Crystal record: SrMo4W2S8 (P-1)

This crystal was built from SrMo6S8 (R-3) by replacing 33.3% of the Mo by W in an ordered pattern.

Method
We optimised the atoms and lattice with plane-wave r2SCAN in VASP, keeping the symmetry. For comparison we relaxed it with PBEsol (VASP) and the machine-learned potential MACE-MPA-0.

Computing times, on virtual CPUs of a shared Intel Xeon server
Method | k-points | One run
r2SCAN (VASP) | 5×5×5 | 3.7 min on 16 CPUs
PBEsol (VASP) | 5×5×5 | 3.2 min on 8 CPUs
MACE-MPA-0 | n/a | under 1 s on 1 CPU
One run is the wall time to compute the 15-atom cell from scratch, at fixed geometry with those k-points, plus any analysis of its bands, orbitals and charges, which differs between methods.

The formation energy's elemental references include the S8 molecule. The density of states is a broadened average over interpolated bands, and can be 20% or more from the value at the Fermi level itself.

Structure
The crystal is triclinic, P-1 (No. 2), with a = 6.592 Å, b = 6.603 Å, c = 6.688 Å, α = 89.9°, β = 89.2°, γ = 88.7°. Its sites are S 2i (0.242, 0.255, 0.242), 2i (0.388, 0.129, 0.742), 2i (0.731, 0.380, 0.122), 2i (0.125, 0.741, 0.379); Sr 1a (0, 0, 0); Mo 2i (0.561, 0.236, 0.420), 2i (0.236, 0.421, 0.562); W 2i (0.416, 0.564, 0.230).

Stability
Its r2SCAN energy of mixing from SrMo6S8 and SrW6S8 in the R-3 structure is −14 meV/atom.

Properties
Property | r2SCAN | PBEsol | MACE-MPA-0
Formation energy (eV/atom) | −0.995 | −0.929 | −0.844
Volume per atom (Å³) | 19.40 | 18.37 | 19.24
Density of states within 0.4 eV of E_F (states/eV per atom) | 0.42 | 0.51 | n/a

It has no band gap in r2SCAN, and the states at the Fermi level are mainly Mo d and W d.